Relaxed structures: Ni3Fe

The amount of Mo in Ni3Fe was varied, by putting it in place of one Fe atom in cells of 36 and 16 atoms. In each cell the atoms and the lattice relaxed.

Ni3Fe (Pm-3m), spin-polarized, relaxed in TM (VASP):
{"group": "Pm-3m", "cell": {"a": 3.496}, "sites": [["Fe", "1a", 0, 0, 0], ["Ni", "3c", 0, 0.5, 0.5]]}

Mo substituting for Fe in Ni3Fe (Pm-3m), 11.1% Mo, spin-polarized, relaxed in PBEsol (our DFT code):
{"group": "R-3", "cell": {"a": 8.578, "c": 18.189}, "sites": [["Fe", "6c", 0, 0, 0.3335], ["Fe", "18f", 0.0004, 0.3347, 0.2226], ["Mo", "3a", 0, 0, 0], ["Ni", "9e", 0, 0.5, 0], ["Ni", "18f", 0.0004, 0.8321, 0.8878], ["Ni", "18f", 0.0005, 0.8339, 0.2225], ["Ni", "18f", 0.0008, 0.1669, 0.4446], ["Ni", "18f", 0.0027, 0.5018, 0.3334]]}

Mo substituting for Fe in Ni3Fe (Pm-3m), 25% Mo, spin-polarized, relaxed in PBEsol (our DFT code):
{"group": "Im-3m", "cell": {"a": 7.031}, "sites": [["Fe", "6b", 0, 0, 0.5], ["Mo", "2a", 0, 0, 0], ["Ni", "24h", 0, 0.2511, 0.2511]]}

Mo substituting for Fe in Ni3Fe (Pm-3m), 25% Mo, spin-polarized, relaxed in TM (VASP):
{"group": "Im-3m", "cell": {"a": 7.044}, "sites": [["Fe", "6b", 0, 0, 0.5], ["Mo", "2a", 0, 0, 0], ["Ni", "24h", 0, 0.2511, 0.2511]]}

Mo substituting for Fe in Ni3Fe (Pm-3m), 25% Mo, spin-polarized, relaxed in LDA (CP2K):
{"group": "Im-3m", "cell": {"a": 6.963}, "sites": [["Fe", "6b", 0, 0, 0.5], ["Mo", "2a", 0, 0, 0], ["Ni", "24h", 0, 0.2515, 0.2515]]}
